TiPtNi2Si8 (Cmmm)

TiPtNi2Si8 was modelled from TiCoNi2Si8 (Cmmm; itself made from NiSi2 by substitution) by replacing Co by Pt.

We optimised the atoms and lattice with plane-wave PBEsol in VASP, keeping the symmetry. For comparison we relaxed it with the machine-learned potential PET-OMat-S.

Computing times, on virtual CPUs of a shared server
Method | k-points | One run
PBEsol (VASP) | 5×5×9 | 2.4 min on 2 CPUs
r2SCAN (VASP) | 5×5×9 | 6.3 min on 4 CPUs
PET-OMat-S | n/a | under 1 s on 1 CPU
One run is the wall time to compute the 12-atom cell from scratch, at fixed geometry with those k-points, plus any analysis of its bands, orbitals and charges, which differs between methods.

A machine-learned potential finds that this structure, once disturbed, distorts and gains at least 25 meV per atom. The density of states is a broadened average over interpolated bands, and can be 20% or more from the value at the Fermi level itself. The properties listed below are for a state with no moment on Ni.

Property | Method and value
Formation energy (eV/atom) | PBEsol gives −0.360, PET-OMat-S gives −0.284
Volume per atom (Å³) | PBEsol gives 14.50, PET-OMat-S gives 14.84
Bulk modulus (GPa) | PET-OMat-S gives 131
Density of states within 0.4 eV of E_F (states/eV per atom) | PBEsol gives 0.42

It has no band gap in PBEsol.

At 0 K, PET-OMat-S finds it unstable, with imaginary vibration at the zone centre (down to 100i cm⁻¹).

data_TiPtNi2Si8
_symmetry_space_group_name_H-M 'Cmmm'
_symmetry_Int_Tables_number 65
_cell_length_a 7.296
_cell_length_b 12.83
_cell_length_c 3.718
_cell_angle_alpha 90
_cell_angle_beta 90
_cell_angle_gamma 90
loop_
_atom_site_label
_atom_site_fract_x
_atom_site_fract_y
_atom_site_fract_z
Si1 0 0.1367 0.5
Si2 0 0.364 0.5
Si3 0.2536 0.1407 0
Ti1 0 0.5 0
Pt1 0 0 0
Ni1 0.25 0.25 0.5